Relaxed structures: CaRuFeSi2

In CaRuFeSi2, one Fe atom in 5 was replaced by Ni or Mo. All runs used one cell of 25 atoms, in which the atoms and the lattice relaxed.

CaRuFeSi2 (I-4m2), relaxed in r2SCAN:
{"group": "I-4m2", "cell": {"a": 4.07, "c": 9.7}, "sites": [["Ca", "2a", 0, 0, 0], ["Fe", "2d", 0, 0.5, 0.75], ["Ru", "2c", 0, 0.5, 0.25], ["Si", "4e", 0, 0, 0.3638]]}

CaRuFeSi2 (I-4m2), relaxed in PBEsol:
{"group": "I-4m2", "cell": {"a": 4.041, "c": 9.659}, "sites": [["Ca", "2a", 0, 0, 0], ["Fe", "2d", 0, 0.5, 0.75], ["Ru", "2c", 0, 0.5, 0.25], ["Si", "4e", 0, 0, 0.3662]]}

CaRuFeSi2 (I-4m2), relaxed in HSE06:
{"group": "I-4m2", "cell": {"a": 4.112, "c": 9.45}, "sites": [["Ca", "2a", 0, 0, 0], ["Fe", "2d", 0, 0.5, 0.75], ["Ru", "2c", 0, 0.5, 0.25], ["Si", "4e", 0, 0, 0.3571]]}

CaRuFeSi2 (I-4m2), relaxed in HSEsol:
{"group": "I-4m2", "cell": {"a": 4.082, "c": 9.372}, "sites": [["Ca", "2a", 0, 0, 0], ["Fe", "2d", 0, 0.5, 0.75], ["Ru", "2c", 0, 0.5, 0.25], ["Si", "4e", 0, 0, 0.3579]]}

Ni substituting for Fe in CaRuFeSi2 (I-4m2), 1 in 5, spin-polarized, relaxed in r2SCAN:
{"group": "I-4", "cell": {"a": 8.873, "c": 10.28}, "sites": [["Ca", "2a", 0, 0, 0], ["Ca", "8g", 0.1005, 0.7002, 0.5022], ["Fe", "8g", 0.0995, 0.2015, 0.2503], ["Ni", "2d", 0, 0.5, 0.75], ["Ru", "2c", 0, 0.5, 0.25], ["Ru", "8g", 0.101, 0.1975, 0.751], ["Si", "4e", 0, 0, 0.3772], ["Si", "8g", 0.099, 0.6967, 0.8719], ["Si", "8g", 0.0992, 0.6988, 0.1207]]}

Ni substituting for Fe in CaRuFeSi2 (I-4m2), 1 in 5, spin-polarized, relaxed in PBEsol:
{"group": "I-4", "cell": {"a": 8.968, "c": 9.8}, "sites": [["Ca", "2a", 0, 0, 0], ["Ca", "8g", 0.0996, 0.6999, 0.5006], ["Fe", "8g", 0.0988, 0.1998, 0.2501], ["Ni", "2d", 0, 0.5, 0.75], ["Ru", "2c", 0, 0.5, 0.25], ["Ru", "8g", 0.0997, 0.2013, 0.7502], ["Si", "4e", 0, 0, 0.3683], ["Si", "8g", 0.1009, 0.6997, 0.1316], ["Si", "8g", 0.1021, 0.7039, 0.8697]]}

Ni substituting for Fe in CaRuFeSi2 (I-4m2), 1 in 5, spin-polarized, relaxed in HSE06:
{"group": "I-4", "cell": {"a": 8.823, "c": 10.447}, "sites": [["Ca", "2a", 0, 0, 0], ["Ca", "8g", 0.1012, 0.701, 0.5027], ["Fe", "8g", 0.1, 0.2016, 0.2499], ["Ni", "2d", 0, 0.5, 0.75], ["Ru", "2c", 0, 0.5, 0.25], ["Ru", "8g", 0.1019, 0.1965, 0.7517], ["Si", "4e", 0, 0, 0.3809], ["Si", "8g", 0.0969, 0.6924, 0.8733], ["Si", "8g", 0.0984, 0.6974, 0.1164]]}

Ni substituting for Fe in CaRuFeSi2 (I-4m2), 1 in 5, spin-polarized, relaxed in HSEsol:
{"group": "I-4", "cell": {"a": 8.749, "c": 10.372}, "sites": [["Ca", "2a", 0, 0, 0], ["Ca", "8g", 0.1012, 0.7011, 0.5027], ["Fe", "8g", 0.1, 0.2017, 0.2499], ["Ni", "2d", 0, 0.5, 0.75], ["Ru", "2c", 0, 0.5, 0.25], ["Ru", "8g", 0.1019, 0.1965, 0.7518], ["Si", "4e", 0, 0, 0.3807], ["Si", "8g", 0.0972, 0.6927, 0.8733], ["Si", "8g", 0.0984, 0.6975, 0.1166]]}

Mo substituting for Fe in CaRuFeSi2 (I-4m2), 1 in 5, relaxed in r2SCAN:
{"group": "I-4", "cell": {"a": 9.052, "c": 9.959}, "sites": [["Ca", "2a", 0, 0, 0], ["Ca", "8g", 0.0976, 0.699, 0.4951], ["Fe", "8g", 0.0994, 0.1984, 0.2489], ["Mo", "2d", 0, 0.5, 0.75], ["Ru", "2c", 0, 0.5, 0.25], ["Ru", "8g", 0.0969, 0.2041, 0.7482], ["Si", "4e", 0, 0, 0.3657], ["Si", "8g", 0.1018, 0.7026, 0.1388], ["Si", "8g", 0.1053, 0.7109, 0.8782]]}

Mo substituting for Fe in CaRuFeSi2 (I-4m2), 1 in 5, relaxed in PBEsol:
{"group": "I-4", "cell": {"a": 8.989, "c": 9.914}, "sites": [["Ca", "2a", 0, 0, 0], ["Ca", "8g", 0.0976, 0.699, 0.4952], ["Fe", "8g", 0.0996, 0.1983, 0.2492], ["Mo", "2d", 0, 0.5, 0.75], ["Ru", "2c", 0, 0.5, 0.25], ["Ru", "8g", 0.0965, 0.2045, 0.7481], ["Si", "4e", 0, 0, 0.3685], ["Si", "8g", 0.1018, 0.7028, 0.1371], ["Si", "8g", 0.1053, 0.7111, 0.8799]]}

Mo substituting for Fe in CaRuFeSi2 (I-4m2), 1 in 5, relaxed in HSE06:
{"group": "I-4", "cell": {"a": 9.072, "c": 9.831}, "sites": [["Ca", "2a", 0, 0, 0], ["Ca", "8g", 0.0972, 0.6982, 0.493], ["Fe", "8g", 0.1001, 0.1984, 0.2479], ["Mo", "2d", 0, 0.5, 0.75], ["Ru", "2c", 0, 0.5, 0.25], ["Ru", "8g", 0.095, 0.2065, 0.7484], ["Si", "4e", 0, 0, 0.3604], ["Si", "8g", 0.1021, 0.7034, 0.144], ["Si", "8g", 0.1068, 0.7125, 0.8787]]}

Mo substituting for Fe in CaRuFeSi2 (I-4m2), 1 in 5, relaxed in HSEsol:
{"group": "I-4", "cell": {"a": 9.004, "c": 9.763}, "sites": [["Ca", "2a", 0, 0, 0], ["Ca", "8g", 0.097, 0.6982, 0.4931], ["Fe", "8g", 0.0998, 0.1984, 0.2481], ["Mo", "2d", 0, 0.5, 0.75], ["Ru", "2c", 0, 0.5, 0.25], ["Ru", "8g", 0.0949, 0.2067, 0.7482], ["Si", "4e", 0, 0, 0.3613], ["Si", "8g", 0.1023, 0.7036, 0.1437], ["Si", "8g", 0.107, 0.7132, 0.8791]]}
